Crystal record: Cu2As2S3TeSe2 (Cm)

Cu2As2S3TeSe2 was modelled from Ag2Sb2S3Te3 (Cm; itself made from AgPS3 by substitution) by replacing Sb by As, then replacing 66.7% of the Te by Se in an ordered pattern, then replacing Ag by Cu.

The geometry is from PBE (GPAW, 550 eV cutoff) under symmetry constraints. Values from the machine-learned potential PET-OMAD-S follow a separate relaxation.

Computing times, on virtual CPUs of a shared server
Method | k-points | One run
PBE (GPAW) | 5×5×6 | 2.1 min on 6 CPUs
PET-OMAD-S | n/a | under 1 s on 1 CPU
One run is the wall time to compute the 10-atom cell from scratch, at fixed geometry with those k-points, plus any analysis of its bands, orbitals and charges, which differs between methods.

A machine-learned potential finds that this structure, once disturbed, distorts and gains at least 25 meV per atom. The density of states is a broadened average over interpolated bands, and can be 20% or more from the value at the Fermi level itself. The formation energy's elemental references include the S8 molecule.

The crystal is monoclinic (Cm). Its primitive cell in JSON:
{"lattice_angstrom": [[2.0146, 3.2399, -6.635], [-2.5708, -2.819, -6.635], [-3.8182, 2.8896, 6.6503]], "species": ["S", "S", "S", "Cu", "Cu", "As", "As", "Se", "Se", "Te"], "fractional": [[0.3101, 0.3101, 0.7261], [0.7257, 0.2977, 0.6082], [0.2977, 0.7257, 0.6082], [0.2656, 0.7091, 0.8729], [0.7091, 0.2656, 0.8729], [0.3226, 0.3226, 0.2924], [0.711, 0.711, 0.8677], [0.7059, 0.7059, 0.1952], [0.1415, 0.1415, 0.3024], [0.8109, 0.8109, 0.6539]]}

At 0 K, PET-OMAD-S finds it unstable, with imaginary vibration in a supercell of 80 atoms (down to 119i cm⁻¹).

Property | PBE | PET-OMAD-S
Formation energy (eV/atom) | −0.008 | 0.006
Volume per atom (Å³) | 25.90 | 23.17
Density of states at E_F (states/eV per atom) | 0.30 | n/a

It has no band gap in PBE.